Relaxed structures: ScGaTe3

In ScGaTe3, every Sc atom was replaced by Al, Y, Lu or Bi. Each began in the structure of ScGaTe3, and the atoms and the lattice relaxed within its symmetry.

ScGaTe3 (Cmc21), relaxed in BEEF-vdW (VASP):
{"group": "Cmc2_1", "cell": {"a": 4.221, "b": 22.875, "c": 6.992}, "sites": [["Ga", "4a", 0, 0.3775, 0.9133], ["Sc", "4a", 0, 0.1691, 0.9955], ["Te", "4a", 0, 0.0664, 0.2567], ["Te", "4a", 0, 0.2728, 0.733], ["Te", "4a", 0, 0.3919, 0.2878]]}

ScGaTe3 (Cmc21), relaxed in r2SCAN+rVV10 (our DFT code):
{"group": "Cmc2_1", "cell": {"a": 4.143, "b": 21.884, "c": 6.867}, "sites": [["Ga", "4a", 0, 0.3817, 0.9106], ["Sc", "4a", 0, 0.1663, 0.9973], ["Te", "4a", 0, 0.0597, 0.2586], ["Te", "4a", 0, 0.2734, 0.736], ["Te", "4a", 0, 0.3957, 0.2839]]}

ScGaTe3 (Cmc21), relaxed in optB88-vdW (CP2K):
{"group": "Cmc2_1", "cell": {"a": 4.205, "b": 22.014, "c": 6.953}, "sites": [["Ga", "4a", 0, 0.3804, 0.9137], ["Sc", "4a", 0, 0.1666, 0.9963], ["Te", "4a", 0, 0.0603, 0.2569], ["Te", "4a", 0, 0.2718, 0.7292], ["Te", "4a", 0, 0.3968, 0.2903]]}

AlGaTe3 (Cmc21), relaxed in rVV10 (our DFT code):
{"group": "Cmc2_1", "cell": {"a": 4.199, "b": 21.167, "c": 6.839}, "sites": [["Al", "4a", 0, 0.1669, 0.9872], ["Ga", "4a", 0, 0.3807, 0.9224], ["Te", "4a", 0, 0.0615, 0.2538], ["Te", "4a", 0, 0.2715, 0.7189], ["Te", "4a", 0, 0.3969, 0.3041]]}

AlGaTe3 (Cmc21), relaxed in BEEF-vdW (VASP):
{"group": "Cmc2_1", "cell": {"a": 4.173, "b": 22.236, "c": 6.847}, "sites": [["Al", "4a", 0, 0.1701, 0.9898], ["Ga", "4a", 0, 0.3735, 0.9217], ["Te", "4a", 0, 0.0708, 0.255], ["Te", "4a", 0, 0.2705, 0.7171], ["Te", "4a", 0, 0.3896, 0.3028]]}

AlGaTe3 (Cmc21), relaxed in r2SCAN+rVV10 (our DFT code):
{"group": "Cmc2_1", "cell": {"a": 4.11, "b": 21.206, "c": 6.73}, "sites": [["Al", "4a", 0, 0.168, 0.9883], ["Ga", "4a", 0, 0.378, 0.9215], ["Te", "4a", 0, 0.0648, 0.2563], ["Te", "4a", 0, 0.2713, 0.7193], ["Te", "4a", 0, 0.3941, 0.301]]}

AlGaTe3 (Cmc21), relaxed in HSE06+D3(BJ) (our DFT code):
{"group": "Cmc2_1", "cell": {"a": 4.052, "b": 20.41, "c": 6.627}, "sites": [["Al", "4a", 0, 0.1666, 0.5099], ["Ga", "4a", 0, 0.3803, 0.5784], ["Te", "4a", 0, 0.0602, 0.2456], ["Te", "4a", 0, 0.2704, 0.7829], ["Te", "4a", 0, 0.3973, 0.1968]]}

YGaTe3 (Cmc21), relaxed in rVV10 (our DFT code):
{"group": "Cmc2_1", "cell": {"a": 4.33, "b": 22.479, "c": 7.157}, "sites": [["Ga", "4a", 0, 0.3874, 0.9092], ["Te", "4a", 0, 0.055, 0.2639], ["Te", "4a", 0, 0.2774, 0.7457], ["Te", "4a", 0, 0.4022, 0.2754], ["Y", "4a", 0, 0.1638, 0.9921]]}

YGaTe3 (Cmc21), relaxed in BEEF-vdW (VASP):
{"group": "Cmc2_1", "cell": {"a": 4.333, "b": 23.65, "c": 7.197}, "sites": [["Ga", "4a", 0, 0.3808, 0.9113], ["Te", "4a", 0, 0.0654, 0.264], ["Te", "4a", 0, 0.2773, 0.7457], ["Te", "4a", 0, 0.3952, 0.2753], ["Y", "4a", 0, 0.1676, 0.9901]]}

YGaTe3 (Cmc21), relaxed in r2SCAN+rVV10 (our DFT code):
{"group": "Cmc2_1", "cell": {"a": 4.258, "b": 22.547, "c": 7.08}, "sites": [["Ga", "4a", 0, 0.3859, 0.9079], ["Te", "4a", 0, 0.0577, 0.266], ["Te", "4a", 0, 0.2784, 0.7499], ["Te", "4a", 0, 0.3996, 0.2704], ["Y", "4a", 0, 0.1643, 0.9923]]}

YGaTe3 (Cmc21), relaxed in HSE06+D3(BJ) (our DFT code):
{"group": "Cmc2_1", "cell": {"a": 4.193, "b": 21.895, "c": 6.967}, "sites": [["Ga", "4a", 0, 0.3874, 0.9064], ["Te", "4a", 0, 0.0534, 0.2654], ["Te", "4a", 0, 0.2772, 0.7488], ["Te", "4a", 0, 0.4032, 0.271], ["Y", "4a", 0, 0.1624, 0.9947]]}

YGaTe3 (Cmc21), relaxed in optB88-vdW (CP2K):
{"group": "Cmc2_1", "cell": {"a": 4.317, "b": 22.669, "c": 7.147}, "sites": [["Ga", "4a", 0, 0.3842, 0.5889], ["Te", "4a", 0, 0.0582, 0.2353], ["Te", "4a", 0, 0.2763, 0.7589], ["Te", "4a", 0, 0.4012, 0.2225], ["Y", "4a", 0, 0.1642, 0.5081]]}

LuGaTe3 (Cmc21), relaxed in rVV10 (our DFT code):
{"group": "Cmc2_1", "cell": {"a": 4.295, "b": 22.253, "c": 7.091}, "sites": [["Ga", "4a", 0, 0.3857, 0.5889], ["Lu", "4a", 0, 0.1646, 0.5068], ["Te", "4a", 0, 0.0563, 0.2383], ["Te", "4a", 0, 0.2756, 0.7599], ["Te", "4a", 0, 0.4005, 0.2196]]}

LuGaTe3 (Cmc21), relaxed in BEEF-vdW (VASP):
{"group": "Cmc2_1", "cell": {"a": 4.304, "b": 23.406, "c": 7.139}, "sites": [["Ga", "4a", 0, 0.3794, 0.5876], ["Lu", "4a", 0, 0.168, 0.5083], ["Te", "4a", 0, 0.0661, 0.2377], ["Te", "4a", 0, 0.2757, 0.7593], ["Te", "4a", 0, 0.3939, 0.2208]]}

LuGaTe3 (Cmc21), relaxed in r2SCAN+rVV10 (our DFT code):
{"group": "Cmc2_1", "cell": {"a": 4.216, "b": 22.278, "c": 6.998}, "sites": [["Ga", "4a", 0, 0.3839, 0.9094], ["Lu", "4a", 0, 0.1652, 0.9942], ["Te", "4a", 0, 0.059, 0.2636], ["Te", "4a", 0, 0.2761, 0.7434], ["Te", "4a", 0, 0.3977, 0.2759]]}

LuGaTe3 (Cmc21), relaxed in HSE06+D3(BJ) (our DFT code):
{"group": "Cmc2_1", "cell": {"a": 4.164, "b": 21.662, "c": 6.911}, "sites": [["Ga", "4a", 0, 0.3857, 0.908], ["Lu", "4a", 0, 0.1631, 0.9961], ["Te", "4a", 0, 0.0544, 0.264], ["Te", "4a", 0, 0.2754, 0.7431], ["Te", "4a", 0, 0.4017, 0.2752]]}

BiGaTe3 (Cmc21), unstable to distortion according to a learned potential, relaxed in rVV10 (our DFT code):
{"group": "Cmc2_1", "cell": {"a": 4.392, "b": 22.948, "c": 7.142}, "sites": [["Bi", "4a", 0, 0.1597, 0.5203], ["Ga", "4a", 0, 0.3869, 0.5841], ["Te", "4a", 0, 0.0569, 0.2359], ["Te", "4a", 0, 0.2817, 0.7488], ["Te", "4a", 0, 0.4144, 0.2245]]}

BiGaTe3 (Cmc21), unstable to distortion according to a learned potential, relaxed in r2SCAN+rVV10 (our DFT code):
{"group": "Cmc2_1", "cell": {"a": 4.295, "b": 23.058, "c": 7.016}, "sites": [["Bi", "4a", 0, 0.1606, 0.9804], ["Ga", "4a", 0, 0.3846, 0.9154], ["Te", "4a", 0, 0.0608, 0.2635], ["Te", "4a", 0, 0.2821, 0.7537], ["Te", "4a", 0, 0.4118, 0.2734]]}

BiGaTe3 (Cmc21), unstable to distortion according to a learned potential, relaxed in HSE06+D3(BJ) (our DFT code):
{"group": "Cmc2_1", "cell": {"a": 4.234, "b": 22.403, "c": 6.859}, "sites": [["Bi", "4a", 0, 0.1592, 0.9794], ["Ga", "4a", 0, 0.3874, 0.915], ["Te", "4a", 0, 0.0565, 0.26], ["Te", "4a", 0, 0.2821, 0.7546], ["Te", "4a", 0, 0.4161, 0.2774]]}

BiGaTe3 (Cmc21), unstable to distortion according to a learned potential, relaxed in optB88-vdW (CP2K):
{"group": "Cmc2_1", "cell": {"a": 4.395, "b": 23.341, "c": 7.163}, "sites": [["Bi", "4a", 0, 0.1595, 0.9783], ["Ga", "4a", 0, 0.3842, 0.9186], ["Te", "4a", 0, 0.0602, 0.2657], ["Te", "4a", 0, 0.282, 0.7488], ["Te", "4a", 0, 0.414, 0.275]]}

LuGaTe3 (Cmc21), held on the lattice of ScGaTe3, relaxed in r2SCAN+D3(BJ) (our DFT code):
{"group": "Cmc2_1", "cell": {"a": 4.141, "b": 21.874, "c": 6.863}, "sites": [["Ga", "4a", 0, 0.3853, 0.5935], ["Lu", "4a", 0, 0.1635, 0.5028], ["Te", "4a", 0, 0.0549, 0.2383], ["Te", "4a", 0, 0.2753, 0.755], ["Te", "4a", 0, 0.4009, 0.224]]}

LuGaTe3 (Cmc21), held on the lattice of ScGaTe3, relaxed in rVV10 (our DFT code):
{"group": "Cmc2_1", "cell": {"a": 4.213, "b": 21.836, "c": 6.953}, "sites": [["Ga", "4a", 0, 0.386, 0.9076], ["Lu", "4a", 0, 0.1627, 0.9977], ["Te", "4a", 0, 0.0524, 0.2614], ["Te", "4a", 0, 0.2739, 0.7401], ["Te", "4a", 0, 0.4032, 0.2795]]}

LuGaTe3 (Cmc21), held on the lattice of ScGaTe3, relaxed in BEEF-vdW (VASP):
{"group": "Cmc2_1", "cell": {"a": 4.22, "b": 22.839, "c": 6.99}, "sites": [["Ga", "4a", 0, 0.3831, 0.9102], ["Lu", "4a", 0, 0.1656, 0.993], ["Te", "4a", 0, 0.0598, 0.2587], ["Te", "4a", 0, 0.276, 0.744], ["Te", "4a", 0, 0.3997, 0.2805]]}

LuGaTe3 (Cmc21), held on the lattice of ScGaTe3, relaxed in r2SCAN+rVV10 (our DFT code):
{"group": "Cmc2_1", "cell": {"a": 4.143, "b": 21.885, "c": 6.867}, "sites": [["Ga", "4a", 0, 0.3852, 0.5934], ["Lu", "4a", 0, 0.1635, 0.5026], ["Te", "4a", 0, 0.0548, 0.2382], ["Te", "4a", 0, 0.2752, 0.7554], ["Te", "4a", 0, 0.401, 0.224]]}

LuGaTe3 (Cmc21), held on the lattice of ScGaTe3, relaxed in HSE06+D3(BJ) (our DFT code):
{"group": "Cmc2_1", "cell": {"a": 4.078, "b": 21.182, "c": 6.754}, "sites": [["Ga", "4a", 0, 0.3855, 0.9037], ["Lu", "4a", 0, 0.1609, 0.0022], ["Te", "4a", 0, 0.0501, 0.2647], ["Te", "4a", 0, 0.2728, 0.7415], ["Te", "4a", 0, 0.4045, 0.2744]]}
